Relaxed structures: Ag2CO3

In Ag2CO3, one Ag atom in 12 was replaced by Mg, Zn or Pb. All runs used one cell of 36 atoms, in which the atoms and the lattice relaxed.

Mg substituting for Ag in Ag2CO3 (P21/m), 1 in 12, relaxed in r2SCAN (VASP):
36
Lattice="-3.4767 0.0799 4.9619 6.0855 -0.0282 4.6927 -0.1036 9.7429 0.0754" pbc="T T T"
O -0.133 2.516 0.171
Ag 0.711 9.243 1.065
C 0.446 2.681 1.321
Mg 0.496 5.85 1.405
O 0.692 3.907 1.707
O 0.762 1.689 2.047
O 2.001 6.241 2.648
O -0.931 6.216 2.763
O 2.096 8.463 2.804
O -1.073 8.443 2.912
C 2.316 7.306 3.323
C -0.825 7.316 3.478
Ag 1.949 4.034 3.74
Ag -0.898 0.665 3.929
Ag 2.172 0.661 3.874
Ag -1.064 4.151 3.923
O 2.842 7.212 4.499
O -0.464 7.247 4.708
O -3.494 7.225 4.959
O -0.328 2.421 5.137
O 2.833 2.408 5.065
Ag 3.351 5.416 5.659
Ag 0.446 5.49 5.812
Ag 3.516 8.999 5.824
Ag 0.482 9.009 5.927
C 3.38 2.41 6.236
C 0.147 2.42 6.35
O 3.643 1.311 6.849
O 3.66 3.552 6.796
O 0.405 1.306 6.939
O 0.343 3.543 6.958
O 1.809 6.225 7.78
O 1.876 8.436 7.911
C 2.09 7.292 8.452
Ag 1.869 0.727 8.748
Ag 1.884 4.302 8.726

Mg substituting for Ag in Ag2CO3 (P21/m), 1 in 12, relaxed in PBEsol (VASP):
36
Lattice="-3.5017 0.0493 5.0101 5.9646 -0.0151 4.6229 -0.0606 9.6683 0.0478" pbc="T T T"
Ag 0.787 9.132 0.988
C 0.395 2.594 1.322
Mg 0.484 5.749 1.371
O 0.641 3.799 1.764
O 0.71 1.562 1.996
O 1.994 6.178 2.618
O -0.917 6.173 2.762
O 2.087 8.408 2.769
O -1.048 8.405 2.923
C 2.315 7.247 3.287
C -0.773 7.272 3.473
Ag 1.837 4.015 3.734
Ag 2.117 0.634 3.849
Ag -1.144 4.139 3.929
Ag -0.941 0.659 3.961
O 2.866 7.161 4.458
O -0.348 7.205 4.69
O 5.766 2.47 4.786
O 2.668 2.384 5.013
O -3.422 7.167 4.981
O -0.47 2.411 5.152
Ag 3.262 5.373 5.587
Ag 3.515 8.95 5.742
Ag 0.364 5.422 5.796
Ag 0.474 8.971 5.889
C 3.238 2.396 6.179
C 0.05 2.41 6.352
O 3.518 3.551 6.726
O 3.518 1.305 6.798
O 0.321 1.292 6.937
O 0.271 3.534 6.955
O 1.732 6.139 7.759
O 1.801 8.358 7.843
C 2.021 7.224 8.408
Ag 1.75 0.68 8.728
Ag 1.801 4.273 8.732

Zn substituting for Ag in Ag2CO3 (P21/m), 1 in 12, relaxed in r2SCAN (VASP):
36
Lattice="-3.4837 0.0129 4.9482 6.0615 -0.0541 4.6554 -0.069 9.7474 -0.0229" pbc="T T T"
O -0.136 2.525 0.2
Ag 0.702 9.253 0.942
Zn 0.469 5.729 1.201
C 0.422 2.635 1.362
O 0.659 3.833 1.837
O 0.733 1.609 2.046
O 1.995 6.153 2.518
O 2.106 8.389 2.64
O -0.92 6.177 2.677
O -1.045 8.411 2.811
C 2.314 7.238 3.173
C -0.749 7.291 3.359
Ag 2.017 4.054 3.731
Ag 2.175 0.584 3.816
Ag -0.969 0.66 3.903
Ag -1.142 4.173 3.925
O 2.85 7.152 4.344
O -0.282 7.23 4.555
O -3.413 7.231 4.876
O 2.784 2.355 4.993
O -0.369 2.421 5.106
Ag 3.409 5.427 5.634
Ag 3.546 8.929 5.668
Ag 0.439 5.46 5.761
Ag 0.461 9.003 5.782
C 3.321 2.354 6.172
C 0.146 2.398 6.298
O 3.593 3.488 6.74
O 3.578 1.246 6.775
O 0.392 1.269 6.871
O 0.395 3.507 6.912
O 1.864 6.123 7.693
O 1.911 8.339 7.752
C 2.133 7.217 8.321
Ag 1.804 0.657 8.678
Ag 1.902 4.245 8.727

Zn substituting for Ag in Ag2CO3 (P21/m), 1 in 12, relaxed in PBEsol (VASP):
36
Lattice="-3.4851 -0.0096 4.9664 5.9562 -0.0495 4.5969 -0.0416 9.669 -0.0478" pbc="T T T"
Ag 0.74 9.154 0.888
Zn 0.496 5.64 1.152
C 0.386 2.568 1.356
O 0.626 3.75 1.866
O 0.699 1.515 2.005
O 1.993 6.085 2.512
O 2.076 8.328 2.626
O -0.89 6.113 2.666
O -1.036 8.352 2.81
C 2.303 7.177 3.161
C -0.718 7.228 3.346
Ag 1.964 4.036 3.708
Ag 2.124 0.564 3.795
Ag -1.013 0.645 3.909
Ag -1.204 4.161 3.934
O 2.857 7.103 4.33
O -0.224 7.17 4.54
O 5.767 2.443 4.787
O 2.662 2.332 4.934
O -3.365 7.175 4.87
O -0.46 2.398 5.085
Ag 3.356 5.383 5.576
Ag 3.533 8.878 5.591
Ag 0.399 5.398 5.722
Ag 0.42 8.948 5.729
C 3.219 2.337 6.108
C 0.088 2.376 6.266
O 3.488 1.231 6.713
O 3.494 3.478 6.67
O 0.35 1.246 6.84
O 0.35 3.489 6.875
O 1.801 6.043 7.64
O 1.834 8.265 7.67
C 2.067 7.15 8.258
Ag 1.721 0.614 8.642
Ag 1.827 4.205 8.698

Pb substituting for Ag in Ag2CO3 (P21/m), 1 in 12, relaxed in r2SCAN (VASP):
36
Lattice="-3.4361 0.02 4.9776 6.1837 -0.1741 4.8208 -0.1991 9.767 -0.1029" pbc="T T T"
O -0.015 2.493 0.256
Ag 0.26 9.249 0.808
Pb 0.906 5.632 0.863
C 0.499 2.436 1.435
O 0.767 1.306 1.996
O 0.757 3.528 2.086
O -0.828 6.143 2.659
O 1.926 8.268 2.746
O 2.267 6.058 2.76
O -1.236 8.345 2.791
C 2.321 7.219 3.364
C -0.875 7.258 3.352
Ag 2.054 0.583 3.904
Ag 2.299 3.993 3.896
Ag -0.839 4.132 3.872
Ag -1.04 0.578 3.975
O -0.569 7.202 4.615
O 2.77 7.247 4.579
O -0.281 2.351 5.1
O 3.035 2.267 5.156
Ag 3.329 9.046 5.74
Ag 3.658 5.447 5.799
Ag 0.753 5.526 5.758
Ag 0.203 8.97 5.81
C 0.21 2.355 6.307
C 3.486 2.292 6.375
O 0.438 1.237 6.907
O 0.45 3.478 6.892
O 3.719 1.177 6.992
O 3.701 3.417 6.974
O 2.004 6.118 7.721
O 1.704 8.344 7.659
C 2.037 7.282 8.288
Ag 1.738 0.685 8.788
Ag 1.848 4.027 8.762
O 2.421 7.342 9.534

Pb substituting for Ag in Ag2CO3 (P21/m), 1 in 12, relaxed in PBEsol (VASP):
36
Lattice="-3.4699 0.0099 5.0273 6.0404 -0.1619 4.7284 -0.1735 9.7207 -0.1046" pbc="T T T"
O -0.156 2.478 0.245
Pb 0.968 5.583 0.84
Ag 0.294 9.218 0.754
C 0.408 2.418 1.408
O 0.699 1.281 1.952
O 0.682 3.506 2.061
O -0.83 6.104 2.679
O 2.239 6.007 2.802
O 1.933 8.225 2.756
O -1.184 8.322 2.797
C -0.836 7.229 3.364
C 2.334 7.181 3.381
Ag 1.924 0.549 3.879
Ag 2.231 3.994 3.865
Ag -0.863 4.136 3.865
Ag -1.097 0.573 3.972
O -0.495 7.177 4.624
O 2.842 7.222 4.578
O 2.771 2.267 5.116
O -0.465 2.361 5.106
Ag 0.686 5.456 5.741
Ag 3.237 9.036 5.688
Ag 3.567 5.407 5.757
Ag 0.111 8.953 5.794
C 0.059 2.35 6.304
C 3.287 2.291 6.312
O 0.295 1.219 6.886
O 3.545 1.173 6.919
O 3.534 3.416 6.905
O 0.315 3.465 6.903
O 1.601 8.303 7.601
O 1.864 6.066 7.685
C 1.956 7.245 8.228
Ag 1.517 0.646 8.758
Ag 1.737 4.06 8.755
O 2.437 7.315 9.441
